Relaxed structures: SnGeSi2O8

In SnGeSi2O8, every Ge atom was replaced by Ti or Hf. Each began in the structure of SnGeSi2O8, and the atoms and the lattice relaxed within its symmetry.

SnTiSi2O8 (Pmmm), unstable to distortion according to a learned potential, relaxed in PBE (VASP):
{"group": "Pmmm", "cell": {"a": 2.9, "b": 6.364, "c": 6.446}, "sites": [["O", "2o", 0.5, 0.2208, 0], ["O", "2p", 0.5, 0.3199, 0.5], ["O", "2q", 0, 0, 0.311], ["O", "2r", 0, 0.5, 0.1898], ["Si", "1f", 0.5, 0.5, 0], ["Si", "1g", 0, 0.5, 0.5], ["Sn", "1a", 0, 0, 0], ["Ti", "1d", 0.5, 0, 0.5]]}

SnHfSi2O8 (Pmmm), unstable to distortion according to a learned potential, relaxed in PBE (VASP):
{"group": "Pmmm", "cell": {"a": 2.974, "b": 6.459, "c": 6.576}, "sites": [["Hf", "1d", 0.5, 0, 0.5], ["O", "2o", 0.5, 0.2204, 0], ["O", "2p", 0.5, 0.3252, 0.5], ["O", "2q", 0, 0, 0.3003], ["O", "2r", 0, 0.5, 0.1885], ["Si", "1f", 0.5, 0.5, 0], ["Si", "1g", 0, 0.5, 0.5], ["Sn", "1a", 0, 0, 0]]}

SnTiSi2O8 (Pmmm), held on the lattice of SnGeSi2O8, relaxed in PBE (VASP):
{"group": "Pmmm", "cell": {"a": 2.886, "b": 6.297, "c": 6.374}, "sites": [["O", "2o", 0.5, 0.2217, 0], ["O", "2p", 0.5, 0.319, 0.5], ["O", "2q", 0, 0, 0.3104], ["O", "2r", 0, 0.5, 0.1917], ["Si", "1f", 0.5, 0.5, 0], ["Si", "1g", 0, 0.5, 0.5], ["Sn", "1a", 0, 0, 0], ["Ti", "1d", 0.5, 0, 0.5]]}
